Relaxed structures: CaO

In CaO, one Ca atom in 16 was replaced by Pd, Re or Ir. All runs used one cell of 32 atoms, in which the atoms and the lattice relaxed.

Pd substituting for Ca in CaO (Fm-3m), 1 in 16, spin-polarized, relaxed in r2SCAN:
{"group": "Im-3m", "cell": {"a": 9.549}, "sites": [["Ca", "6b", 0, 0, 0.5], ["Ca", "24h", 0, 0.2483, 0.2483], ["O", "8c", 0.25, 0.25, 0.25], ["O", "12d", 0, 0.25, 0.5], ["O", "12e", 0, 0, 0.2502], ["Pd", "2a", 0, 0, 0]]}

Pd substituting for Ca in CaO (Fm-3m), 1 in 16, spin-polarized, relaxed in PBEsol:
{"group": "Im-3m", "cell": {"a": 9.491}, "sites": [["Ca", "6b", 0, 0, 0.5], ["Ca", "24h", 0, 0.2481, 0.2481], ["O", "8c", 0.25, 0.25, 0.25], ["O", "12d", 0, 0.25, 0.5], ["O", "12e", 0, 0, 0.2506], ["Pd", "2a", 0, 0, 0]]}

Re substituting for Ca in CaO (Fm-3m), 1 in 16, spin-polarized, relaxed in r2SCAN (doubtful: the cell's symmetry or starting geometry may have kept it from a lower structure):
{"group": "Im-3m", "cell": {"a": 9.501}, "sites": [["Ca", "6b", 0, 0, 0.5], ["Ca", "24h", 0, 0.2472, 0.2472], ["O", "8c", 0.25, 0.25, 0.25], ["O", "12d", 0, 0.25, 0.5], ["O", "12e", 0, 0, 0.2408], ["Re", "2a", 0, 0, 0]]}

Re substituting for Ca in CaO (Fm-3m), 1 in 16, spin-polarized, relaxed in PBEsol (doubtful: the cell's symmetry or starting geometry may have kept it from a lower structure):
{"group": "Im-3m", "cell": {"a": 9.437}, "sites": [["Ca", "6b", 0, 0, 0.5], ["Ca", "24h", 0, 0.2471, 0.2471], ["O", "8c", 0.25, 0.25, 0.25], ["O", "12d", 0, 0.25, 0.5], ["O", "12e", 0, 0, 0.2386], ["Re", "2a", 0, 0, 0]]}

Ir substituting for Ca in CaO (Fm-3m), 1 in 16, spin-polarized, relaxed in r2SCAN:
{"group": "I4/mmm", "cell": {"a": 9.463, "c": 9.683}, "sites": [["Ca", "2a", 0, 0, 0], ["Ca", "4c", 0, 0.5, 0], ["Ca", "8h", 0.2477, 0.2477, 0.5], ["Ca", "16n", 0, 0.2456, 0.251], ["Ir", "2b", 0, 0, 0.5], ["O", "4d", 0, 0.5, 0.25], ["O", "4e", 0, 0, 0.2318], ["O", "8f", 0.25, 0.25, 0.25], ["O", "8i", 0, 0.2547, 0], ["O", "8j", 0, 0.2361, 0.5]]}

Ir substituting for Ca in CaO (Fm-3m), 1 in 16, spin-polarized, relaxed in PBEsol:
{"group": "I4/mmm", "cell": {"a": 9.404, "c": 9.617}, "sites": [["Ca", "2a", 0, 0, 0], ["Ca", "4c", 0, 0.5, 0], ["Ca", "8h", 0.2475, 0.2475, 0.5], ["Ca", "16n", 0, 0.2455, 0.2512], ["Ir", "2b", 0, 0, 0.5], ["O", "4d", 0, 0.5, 0.25], ["O", "4e", 0, 0, 0.2322], ["O", "8f", 0.25, 0.25, 0.25], ["O", "8i", 0, 0.2547, 0], ["O", "8j", 0, 0.2352, 0.5]]}
